Cd6Zn3HgSe2Te8 (Pm)

Cd6Zn3HgSe2Te8 was built from Cd3Hg2SeTe4 (R3m; itself made from CdTe by substitution) by replacing 75% of the Hg by Zn in an ordered pattern.

How was it computed?
We optimised the atoms and lattice with plane-wave PBEsol in our DFT code, keeping the symmetry. We then ran G0W0@PBEsol (VASP) on the result.

Computing times, on virtual CPUs of a shared Intel Xeon server
Method | k-points | One run
PBEsol (our DFT code) | 5×3×1 | 4.9 min on 2 CPUs
HSE06 (VASP) | 3×2×1 | not given
G0W0@PBEsol (VASP) | 3×2×1 | not given
evGW@r2SCAN (VASP) | 2×1×1 | not given
One run is the wall time to compute the 20-atom cell from scratch, at fixed geometry with those k-points, plus any analysis of its bands, orbitals and charges, which differs between methods.

The G0W0@PBEsol gap is rough, as its basis and k-mesh aren't fully converged. Spin-orbit coupling is left out of the properties listed below, though the crystal holds Hg and Te.

Where are the atoms?
The crystal is monoclinic (Pm). Its primitive cell in POSCAR format:
Cd6Zn3HgSe2Te8
1.0
-2.2238 -3.8517 0
6.6546 -3.842 0.0019
-2.2142 1.2784 18.146
Se Cd Te Zn Hg
2 6 8 3 1
Direct
0 0.9489 0.8526
0.5 0.4515 0.849
0 0.9944 0.9977
0.5 0.5031 0.9938
0.5 0.1018 0.8098
0 0.6031 0.8061
0 0.1978 0.5974
0.5 0.6986 0.5927
0.5 0.0495 0.6549
0 0.5527 0.6516
0 0.1467 0.4433
0.5 0.646 0.4384
0 0.7653 0.2511
0.5 0.237 0.2545
0.5 0.8523 0.0583
0 0.3506 0.0483
0 0.8008 0.3961
0.5 0.2962 0.3989
0.5 0.9003 0.2031
0 0.4036 0.2024

What is known of its stability?
At 0 K, the machine-learned potential PET-MAD-S 1.6 finds no imaginary vibration in a supercell of 40 atoms.

What does the calculation predict?
Band gap (eV): PBEsol gives 0.28, G0W0@PBEsol gives 0.97
Formation energy (eV/atom): PBEsol gives −0.382
Volume per atom (Å³): PBEsol gives 31.01

The PBEsol gap is so narrow that the bands may be crossed or inverted. evGW@r2SCAN tends to overestimate gaps. The self-consistent evGW@r2SCAN in the program VASP gives a band gap of 1.40 eV. AK13 in the program VASP disagrees on the band gap, giving 1.47 eV. The machine-learned potential PET-MAD-S 1.6 disagrees on the formation energy, giving −0.569 eV/atom.